Computed properties of Zr6CO5 (P4/mmm)

Zr6CO5 was built from Zr6CN5 (P4/mmm; itself made from ZrN by substitution) by replacing N by O.

How was it computed?
The geometry is from r2SCAN (our DFT code, 500 eV cutoff) under symmetry constraints. Values from PBEsol (our DFT code) follow a separate relaxation.

Computing times, on virtual CPUs of a shared AMD EPYC server
Method | k-points | One run
r2SCAN (our DFT code) | 10×10×3 | 51 s on 1 CPU
PBEsol (our DFT code) | 10×10×3 | 31 s on 1 CPU
r2SCAN+rVV10 (VASP) | 10×10×3 | not given
TM (VASP) | 10×10×3 | not given
HSE06 (our DFT code) | 10×10×3 | 33 s on 8 CPUs
HISS (our DFT code) | 10×10×3 | 38 s on 8 CPUs
One run is the wall time to compute the 12-atom cell from scratch, at fixed geometry with those k-points, plus any analysis of its bands, orbitals and charges, which differs between methods.

The formation energy's elemental references include diamond-cubic C. The resistivity is only the part that phonons cause in a perfect, ordered crystal, by the Boltzmann equation with harmonic phonons and no thermal expansion. In tests, half of 74 compounds measured 1.1 to 2 times r2SCAN's value, or 1.2 to 2.1 times PBEsol's, in part from their defects. A quarter measured more, carbides often several times as much, and a few about a third less than was computed. Oxides are less sure: in IrO₂, both functionals give only about a quarter of a clean crystal's value. The mean over directions is the inverse of the mean conductivity, and is near a polycrystal's value.

Where are the atoms?
The crystal is tetragonal (P4/mmm). Its primitive cell in extended XYZ format, in Å:
12
Lattice="3.1584 0 0 0 3.1584 0 0 0 15.6423" pbc="T T T"
C 1.579 1.579 7.821
O 0 0 10.209
O 1.579 1.579 12.253
O 0 0 0
O 1.579 1.579 3.389
O 0 0 5.434
Zr 0 0 13.269
Zr 1.579 1.579 0
Zr 0 0 2.373
Zr 1.579 1.579 5.526
Zr 0 0 7.821
Zr 1.579 1.579 10.117

What is known of its stability?
At 0 K, PBEsol finds no imaginary vibration in a supercell of 384 atoms.

What does the calculation predict?
Formation energy (eV/atom): r2SCAN gives −2.348, PBEsol gives −2.258
Volume per atom (Å³): r2SCAN gives 13.00, PBEsol gives 12.62
Resistivity from phonons at 300 K (mean over directions), in μΩ cm: PBEsol gives 38.4
Bulk modulus (GPa): PBEsol gives 189

It has no band gap in r2SCAN, and the states at the Fermi level are mainly Zr d. It has none in HSE06 or HISS either.